Hexagonal V3Co from first principles

This crystal was derived from Mn3Co (P63/mmc) by replacing Mn by V.

VASP relaxed the cell in r2SCAN, with PBE PAW potentials (V_sv, Co), a 500 eV cutoff, Gaussian smearing of 0.1 eV. That geometry also served for RPA@r2SCAN (VASP). A copy was also relaxed with PBEsol (GPAW) and the machine-learned potential PET-OMat-S.

Computing times, on virtual CPUs of a shared AMD EPYC server
Method | k-points | One run
r2SCAN (VASP) | 9×9×9 | not given
r2SCAN (GPAW) | 9×9×9 | 5.1 min on 8 CPUs
PBEsol (GPAW) | 9×9×9 | 2.8 min on 6 CPUs
rMS-RPBEl (VASP) | 9×9×9 | not given
RPA@r2SCAN (VASP) | n/a | not given
PET-OMat-S | n/a | under 1 s on 1 CPU
One run is the wall time to compute the 8-atom cell from scratch, at fixed geometry with those k-points, plus any analysis of its bands, orbitals and charges, which differs between methods. The RPA's time for a cell covers about twenty starts of its program, on the primitive cell and several k-meshes, which count as one run.

A machine-learned potential finds that this structure, once disturbed, distorts and gains at least 200 meV per atom. The properties listed below are for a state with no moment on Co. The RPA's numerical error is about 5 meV per atom in a crystal with a clear gap and 15 in one without, or at times three times that, so it doesn't resolve smaller differences. Its formation energies count from magnetic elements whose own energies can be 0.1 to 0.2 eV per atom off. The density of states is a broadened average over interpolated bands, and can be 20% or more from the value at the Fermi level itself.

The crystal is hexagonal, P63/mmc (No. 194), with a = 5.092 Å, c = 4.478 Å. Its sites are V 6h (0.3442, 0.1721, 1/4); Co 2c (1/3, 2/3, 1/4).

At 0 K, PET-OMat-S finds it unstable, with imaginary vibration at the zone centre (down to 119i cm⁻¹). In r2SCAN it is unstable against its elements.

Property | Method and value
Formation energy (eV/atom) | r2SCAN gives 0.142, PBEsol gives 0.074, RPA@r2SCAN gives 0.100, PET-OMat-S gives 0.095
Volume per atom (Å³) | r2SCAN gives 12.57, PBEsol gives 12.41, PET-OMat-S gives 12.75
Density of states at E_F (states/eV per atom) | r2SCAN gives 1.24, PBEsol gives 1.37

It has no band gap in r2SCAN, and the states at the Fermi level are mainly V d and Co d.